Relaxed structures: Mo2S3Se

In Mo2S3Se, one Mo atom in 12 (site 1 of 3) was replaced by Fe, Nb or Re. All runs used one cell of 36 atoms, in which the atoms and the lattice relaxed.

Mo2S3Se (P-6m2), relaxed in PBE+D3(BJ) (GPAW):
{"group": "P-6m2", "cell": {"a": 3.179, "c": 24.47}, "sites": [["Mo", "1a", 0, 0, 0], ["Mo", "1b", 0, 0, 0.5], ["Mo", "2h", "1/3", "2/3", 0.2548], ["S", "2g", 0, 0, 0.3179], ["S", "2h", "1/3", "2/3", 0.0636], ["S", "2h", "1/3", "2/3", 0.4364], ["Se", "2g", 0, 0, 0.1845]]}

Fe substituting for Mo (site 1 of 3) in Mo2S3Se (P-6m2), 1 in 12, spin-polarized, relaxed in PBE+D3(BJ) (GPAW):
{"group": "P31m", "cell": {"a": 5.494, "c": 24.421}, "sites": [["Fe", "1a", 0, 0, 0.2559], ["Mo", "1a", 0, 0, 0.745], ["Mo", "2b", "1/3", "2/3", 0.2558], ["Mo", "2b", "1/3", "2/3", 0.745], ["Mo", "3c", 0, 0.6665, 0.4992], ["Mo", "3c", 0, 0.6667, 0.0006], ["S", "1a", 0, 0, 0.0642], ["S", "1a", 0, 0, 0.4356], ["S", "1a", 0, 0, 0.563], ["S", "1a", 0, 0, 0.9367], ["S", "2b", "1/3", "2/3", 0.0646], ["S", "2b", "1/3", "2/3", 0.4353], ["S", "2b", "1/3", "2/3", 0.563], ["S", "2b", "1/3", "2/3", 0.9368], ["S", "3c", 0, 0.6667, 0.6817], ["S", "3c", 0, 0.682, 0.3163], ["Se", "3c", 0, 0.6667, 0.8156], ["Se", "3c", 0, 0.6789, 0.1862]]}

Nb substituting for Mo (site 1 of 3) in Mo2S3Se (P-6m2), 1 in 12, spin-polarized, relaxed in PBE+D3(BJ) (GPAW):
{"group": "P31m", "cell": {"a": 5.532, "c": 24.298}, "sites": [["Mo", "1a", 0, 0, 0.2559], ["Mo", "2b", "1/3", "2/3", 0.2559], ["Mo", "2b", "1/3", "2/3", 0.7434], ["Mo", "3c", 0, 0.6667, 0.5009], ["Mo", "3c", 0, 0.6667, 0.9997], ["Nb", "1a", 0, 0, 0.7431], ["S", "1a", 0, 0, 0.0635], ["S", "1a", 0, 0, 0.4371], ["S", "1a", 0, 0, 0.5646], ["S", "1a", 0, 0, 0.9358], ["S", "2b", "1/3", "2/3", 0.0635], ["S", "2b", "1/3", "2/3", 0.4371], ["S", "2b", "1/3", "2/3", 0.5646], ["S", "2b", "1/3", "2/3", 0.9358], ["S", "3c", 0, 0.6604, 0.6801], ["S", "3c", 0, 0.6667, 0.319], ["Se", "3c", 0, 0.6617, 0.8148], ["Se", "3c", 0, 0.6667, 0.1852]]}

Re substituting for Mo (site 1 of 3) in Mo2S3Se (P-6m2), 1 in 12, spin-polarized, relaxed in PBE+D3(BJ) (GPAW):
{"group": "P31m", "cell": {"a": 5.491, "c": 24.432}, "sites": [["Mo", "1a", 0, 0, 0.2547], ["Mo", "2b", "1/3", "2/3", 0.2547], ["Mo", "2b", "1/3", "2/3", 0.7453], ["Mo", "3c", 0, 0.6667, 0.5003], ["Mo", "3c", 0, 0.6668, 0.9994], ["Re", "1a", 0, 0, 0.7451], ["S", "1a", 0, 0, 0.0633], ["S", "1a", 0, 0, 0.4364], ["S", "1a", 0, 0, 0.564], ["S", "1a", 0, 0, 0.9355], ["S", "2b", "1/3", "2/3", 0.0632], ["S", "2b", "1/3", "2/3", 0.4364], ["S", "2b", "1/3", "2/3", 0.5641], ["S", "2b", "1/3", "2/3", 0.9353], ["S", "3c", 0, 0.6667, 0.318], ["S", "3c", 0, 0.6701, 0.6822], ["Se", "3c", 0, 0.6667, 0.1841], ["Se", "3c", 0, 0.6691, 0.8169]]}
